Relaxed structures: Li2LaBiSe4

Superlattices of Li2LaBiSe4 and Na2LaBiSe4 were built with (001) interfaces. Each has n planes of Li and then n of Na, and n was varied. Indices refer to the conventional cell of the ordered crystal (P2/m). Each stands free: its atoms and lattice relaxed, so the two kinds of layer share one in-plane lattice. The two pure crystals are given unstrained, in the same structure.

Li2LaBiSe4 (P2/m), relaxed in HSE06 (VASP):
{"group": "P2/m", "cell": {"a": 6.967, "b": 4.199, "c": 7.25, "beta": 110.21}, "sites": [["Bi", "1g", 0.5, 0, 0.5], ["La", "1e", 0.5, 0.5, 0], ["Li", "1a", 0, 0, 0], ["Li", "1f", 0, 0.5, 0.5], ["Se", "2m", 0.2381, 0, 0.741], ["Se", "2n", 0.238, 0.5, 0.2527]]}

Li2LaBiSe4 (P2/m), relaxed in r2SCAN (VASP):
{"group": "P2/m", "cell": {"a": 6.991, "b": 4.211, "c": 7.264, "beta": 110.28}, "sites": [["Bi", "1g", 0.5, 0, 0.5], ["La", "1e", 0.5, 0.5, 0], ["Li", "1a", 0, 0, 0], ["Li", "1f", 0, 0.5, 0.5], ["Se", "2m", 0.2374, 0, 0.7412], ["Se", "2n", 0.2366, 0.5, 0.2514]]}

NaLiLaBiSe4 (Pm), 2 + 2 superlattice, relaxed in PBEsol (GPAW):
{"group": "Pm", "cell": {"a": 7.105, "b": 4.213, "c": 13.838, "beta": 98.58}, "sites": [["Bi", "1a", 0.2543, 0, 0.7456], ["Bi", "1a", 0.7467, 0, 0.255], ["La", "1b", 0.5036, 0.5, 0.9946], ["La", "1b", 0.9961, 0.5, 0.5055], ["Li", "1a", 0.4966, 0, 0.5012], ["Li", "1b", 0.7504, 0.5, 0.7471], ["Na", "1a", 0.0024, 0, 0], ["Na", "1b", 0.2495, 0.5, 0.251], ["Se", "1a", 0.1199, 0, 0.3784], ["Se", "1a", 0.3835, 0, 0.1234], ["Se", "1a", 0.6286, 0, 0.8656], ["Se", "1a", 0.8684, 0, 0.6325], ["Se", "1b", 0.1232, 0.5, 0.8666], ["Se", "1b", 0.3887, 0.5, 0.6219], ["Se", "1b", 0.6176, 0.5, 0.3806], ["Se", "1b", 0.8704, 0.5, 0.1309]]}

NaLiLaBiSe4 (Pm), 2 + 2 superlattice, relaxed in r2SCAN (VASP):
{"group": "Pm", "cell": {"a": 7.209, "b": 4.247, "c": 13.973, "beta": 98.87}, "sites": [["Bi", "1a", 0.2544, 0, 0.7469], ["Bi", "1a", 0.7469, 0, 0.2539], ["La", "1b", 0.5033, 0.5, 0.9958], ["La", "1b", 0.9958, 0.5, 0.5042], ["Li", "1a", 0.5005, 0, 0.5049], ["Li", "1b", 0.7498, 0.5, 0.7452], ["Na", "1a", 0.004, 0, 0.9997], ["Na", "1b", 0.2494, 0.5, 0.2519], ["Se", "1a", 0.1182, 0, 0.3772], ["Se", "1a", 0.3822, 0, 0.1238], ["Se", "1a", 0.6261, 0, 0.8663], ["Se", "1a", 0.8698, 0, 0.6315], ["Se", "1b", 0.1242, 0.5, 0.8671], ["Se", "1b", 0.3852, 0.5, 0.6229], ["Se", "1b", 0.6191, 0.5, 0.3786], ["Se", "1b", 0.871, 0.5, 0.1301]]}
